Tetragonal Pd2GeSi from first principles

This crystal was modelled from Ni2GeSi (P4/mmm; itself made from RuSi by substitution) by replacing Ni by Pd. Relaxed with PBE (VASP) in place of PBE (GPAW), this cell has proportions that differ by 7%, so its geometry is uncertain.

Method
PBE: plane-wave DFT (GPAW), gave the structure
MACE-MPA-0: machine-learned potential, relaxed for itself
AM05: plane-wave DFT (VASP), relaxed for itself

Computing times, on virtual CPUs of a shared server
Method | k-points | One run
PBE (GPAW) | 13×13×5 | 87 s on 2 CPUs
AM05 (VASP) | 13×13×5 | not given
MACE-MPA-0 | n/a | under 1 s on 1 CPU
One run is the wall time to compute the 4-atom cell from scratch, at fixed geometry with those k-points, plus any analysis of its bands, orbitals and charges, which differs between methods.

The density of states is a broadened average over interpolated bands, and can be 20% or more from the value at the Fermi level itself. The Fermi velocity is from interpolated bands, which at times puts it 10 to 20% too low.

Structure
Tetragonal, P4/mmm (No. 123), with a = 3.046 Å, c = 6.640 Å
Si 1c (1/2, 1/2, 0)
Pd 2g (0, 0, 0.214)
Ge 1d (1/2, 1/2, 1/2)

Properties
Property | PBE | MACE-MPA-0 | AM05
Formation energy (eV/atom) | −0.284 | −0.311 | −0.397
Volume per atom (Å³) | 15.40 | 15.60 | 14.59
Density of states at E_F (states/eV per atom) | 0.50 | n/a | 0.43
Mean Fermi velocity (10⁵ m/s) | 6.4 | n/a | 7.0

It has no band gap in PBE.

Stability
At 0 K, MACE-MPA-0 finds it unstable against strain.